Relaxed structures: TiS2

Biaxial strain was applied to TiS2 in the (110) plane. Positive strain is tensile. The atoms and the rest of the lattice relaxed, so that the only stress is the imposed one.

TiS2 (Fd-3m), relaxed in LDA+U (Quantum ESPRESSO):
{"group": "Fd-3m", "origin": 2, "cell": {"a": 9.63}, "sites": [["S", "32e", 0.0002, 0.0002, 0.7498], ["Ti", "16d", 0, 0, 0.5]]}

TiS2 (Fd-3m), relaxed in r2SCAN-L (VASP):
{"group": "Fd-3m", "origin": 2, "cell": {"a": 9.78}, "sites": [["S", "32e", 0.0022, 0.0022, 0.7478], ["Ti", "16d", 0, 0, 0.5]]}

TiS2 (Fd-3m), relaxed in LDA (SIESTA):
{"group": "Fd-3m", "origin": 2, "cell": {"a": 9.514}, "sites": [["S", "32e", 0.0014, 0.0014, 0.7486], ["Ti", "16c", 0, 0, 0]]}

TiS2 (Fd-3m), -2% biaxial strain in the (110) plane, relaxed in r2SCAN (VASP):
{"group": "Imma", "cell": {"a": 6.797, "b": 7.021, "c": 9.613}, "sites": [["S", "8h", 0, 0.0059, 0.2496], ["S", "8i", 0.2468, 0.25, 0.5011], ["Ti", "4b", 0, 0, 0.5], ["Ti", "4c", 0.25, 0.25, 0.25]]}

TiS2 (Fd-3m), -2% biaxial strain in the (110) plane, relaxed in PBEsol (VASP):
{"group": "Imma", "cell": {"a": 6.661, "b": 6.882, "c": 9.42}, "sites": [["S", "8h", 0, 0.0004, 0.2467], ["S", "8i", 0.2477, 0.25, 0.9959], ["Ti", "4b", 0, 0, 0.5], ["Ti", "4c", 0.25, 0.25, 0.25]]}

TiS2 (Fd-3m), -2% biaxial strain in the (110) plane, relaxed in r2SCAN-L (VASP):
{"group": "Imma", "cell": {"a": 6.777, "b": 7.002, "c": 9.584}, "sites": [["S", "8h", 0, 0.0051, 0.2491], ["S", "8i", 0.2475, 0.25, 0.5016], ["Ti", "4b", 0, 0, 0.5], ["Ti", "4c", 0.25, 0.25, 0.25]]}

TiS2 (Fd-3m), -2% biaxial strain in the (110) plane, relaxed in LDA (SIESTA):
{"group": "Imma", "cell": {"a": 6.594, "b": 6.822, "c": 9.325}, "sites": [["S", "8h", 0, 0.0015, 0.7545], ["S", "8i", 0.2456, 0.25, 0.9947], ["Ti", "4b", 0, 0, 0.5], ["Ti", "4c", 0.25, 0.25, 0.25]]}

TiS2 (Fd-3m), -1% biaxial strain in the (110) plane, relaxed in r2SCAN (VASP):
{"group": "Imma", "cell": {"a": 6.867, "b": 6.978, "c": 9.711}, "sites": [["S", "8h", 0, 0.0054, 0.2511], ["S", "8i", 0.2459, 0.25, 0.4993], ["Ti", "4b", 0, 0, 0.5], ["Ti", "4c", 0.25, 0.25, 0.25]]}

TiS2 (Fd-3m), -1% biaxial strain in the (110) plane, relaxed in PBEsol (VASP):
{"group": "Imma", "cell": {"a": 6.729, "b": 6.837, "c": 9.516}, "sites": [["S", "8h", 0, 0.0001, 0.7518], ["S", "8i", 0.2486, 0.25, 0.9979], ["Ti", "4b", 0, 0, 0.5], ["Ti", "4c", 0.25, 0.25, 0.25]]}

TiS2 (Fd-3m), -1% biaxial strain in the (110) plane, relaxed in r2SCAN-L (VASP):
{"group": "Imma", "cell": {"a": 6.846, "b": 6.958, "c": 9.682}, "sites": [["S", "8h", 0, 0.0047, 0.2506], ["S", "8i", 0.2466, 0.25, 0.4997], ["Ti", "4b", 0, 0, 0.5], ["Ti", "4c", 0.25, 0.25, 0.25]]}

TiS2 (Fd-3m), -1% biaxial strain in the (110) plane, relaxed in LDA (SIESTA):
{"group": "Imma", "cell": {"a": 6.661, "b": 6.772, "c": 9.42}, "sites": [["S", "8h", 0, 0.0022, 0.7529], ["S", "8i", 0.2464, 0.25, 0.9967], ["Ti", "4b", 0, 0, 0.5], ["Ti", "4c", 0.25, 0.25, 0.25]]}

TiS2 (Fd-3m), +1% biaxial strain in the (110) plane, relaxed in r2SCAN (VASP):
{"group": "Imma", "cell": {"a": 6.899, "b": 7.005, "c": 9.907}, "sites": [["S", "8h", 0, 0.0062, 0.2543], ["S", "8i", 0.2451, 0.25, 0.496], ["Ti", "4b", 0, 0, 0.5], ["Ti", "4c", 0.25, 0.25, 0.25]]}

TiS2 (Fd-3m), +1% biaxial strain in the (110) plane, relaxed in PBEsol (VASP):
{"group": "Imma", "cell": {"a": 6.759, "b": 6.865, "c": 9.708}, "sites": [["S", "8h", 0, 0.0007, 0.2517], ["S", "8i", 0.2493, 0.25, 0.0013], ["Ti", "4b", 0, 0, 0.5], ["Ti", "4c", 0.25, 0.25, 0.25]]}

TiS2 (Fd-3m), +1% biaxial strain in the (110) plane, relaxed in r2SCAN-L (VASP):
{"group": "Imma", "cell": {"a": 6.876, "b": 6.984, "c": 9.877}, "sites": [["S", "8h", 0, 0.0053, 0.2539], ["S", "8i", 0.2459, 0.25, 0.4964], ["Ti", "4b", 0, 0, 0.5], ["Ti", "4c", 0.25, 0.25, 0.25]]}

TiS2 (Fd-3m), +1% biaxial strain in the (110) plane, relaxed in LDA (SIESTA):
{"group": "Imma", "cell": {"a": 6.69, "b": 6.795, "c": 9.61}, "sites": [["S", "8h", 0, 0.0016, 0.7495], ["S", "8i", 0.247, 0.25, 0.0002], ["Ti", "4b", 0, 0, 0.5], ["Ti", "4c", 0.25, 0.25, 0.25]]}

TiS2 (Fd-3m), +2% biaxial strain in the (110) plane, relaxed in r2SCAN (VASP):
{"group": "Imma", "cell": {"a": 6.867, "b": 7.075, "c": 10.005}, "sites": [["S", "8h", 0, 0.0075, 0.256], ["S", "8i", 0.2451, 0.25, 0.4946], ["Ti", "4b", 0, 0, 0.5], ["Ti", "4c", 0.25, 0.25, 0.25]]}

TiS2 (Fd-3m), +2% biaxial strain in the (110) plane, relaxed in PBEsol (VASP):
{"group": "Imma", "cell": {"a": 6.726, "b": 6.933, "c": 9.804}, "sites": [["S", "8h", 0, 0.0019, 0.2535], ["S", "8i", 0.2493, 0.25, 0.0028], ["Ti", "4b", 0, 0, 0.5], ["Ti", "4c", 0.25, 0.25, 0.25]]}

TiS2 (Fd-3m), +2% biaxial strain in the (110) plane, relaxed in LDA+U (Quantum ESPRESSO):
{"group": "Imma", "cell": {"a": 6.738, "b": 6.945, "c": 9.822}, "sites": [["S", "8h", 0, 0.0027, 0.2538], ["S", "8i", 0.2499, 0.25, 0.4968], ["Ti", "4b", 0, 0, 0.5], ["Ti", "4c", 0.25, 0.25, 0.25]]}

TiS2 (Fd-3m), +2% biaxial strain in the (110) plane, relaxed in r2SCAN-L (VASP):
{"group": "Imma", "cell": {"a": 6.843, "b": 7.053, "c": 9.975}, "sites": [["S", "8h", 0, 0.0066, 0.2557], ["S", "8i", 0.246, 0.25, 0.4949], ["Ti", "4b", 0, 0, 0.5], ["Ti", "4c", 0.25, 0.25, 0.25]]}

TiS2 (Fd-3m), +2% biaxial strain in the (110) plane, relaxed in LDA (SIESTA):
{"group": "Imma", "cell": {"a": 6.656, "b": 6.863, "c": 9.705}, "sites": [["S", "8h", 0, 0.0005, 0.7477], ["S", "8i", 0.2469, 0.25, 0.0017], ["Ti", "4b", 0, 0, 0.5], ["Ti", "4c", 0.25, 0.25, 0.25]]}

TiS2 (Fd-3m), +2% biaxial strain in the (110) plane, other dimensions held, relaxed in r2SCAN (VASP):
{"group": "Imma", "cell": {"a": 6.936, "b": 7.075, "c": 10.005}, "sites": [["S", "8h", 0, 0.0086, 0.2558], ["S", "8i", 0.2431, 0.25, 0.4946], ["Ti", "4b", 0, 0, 0.5], ["Ti", "4c", 0.25, 0.25, 0.25]]}

TiS2 (Fd-3m), +2% biaxial strain in the (110) plane, other dimensions held, relaxed in PBEsol (VASP):
{"group": "Imma", "cell": {"a": 6.797, "b": 6.933, "c": 9.804}, "sites": [["S", "8h", 0, 0.0032, 0.2533], ["S", "8i", 0.2486, 0.25, 0.4972], ["Ti", "4b", 0, 0, 0.5], ["Ti", "4c", 0.25, 0.25, 0.25]]}

TiS2 (Fd-3m), +2% biaxial strain in the (110) plane, other dimensions held, relaxed in r2SCAN-L (VASP):
{"group": "Imma", "cell": {"a": 6.915, "b": 7.053, "c": 9.975}, "sites": [["S", "8h", 0, 0.0077, 0.2554], ["S", "8i", 0.2439, 0.25, 0.495], ["Ti", "4b", 0, 0, 0.5], ["Ti", "4c", 0.25, 0.25, 0.25]]}

TiS2 (Fd-3m), +2% biaxial strain in the (110) plane, other dimensions held, relaxed in LDA (SIESTA):
{"group": "Imma", "cell": {"a": 6.728, "b": 6.863, "c": 9.705}, "sites": [["S", "8h", 0, 0.0008, 0.2521], ["S", "8i", 0.2491, 0.25, 0.0016], ["Ti", "4b", 0, 0, 0.5], ["Ti", "4c", 0.25, 0.25, 0.25]]}
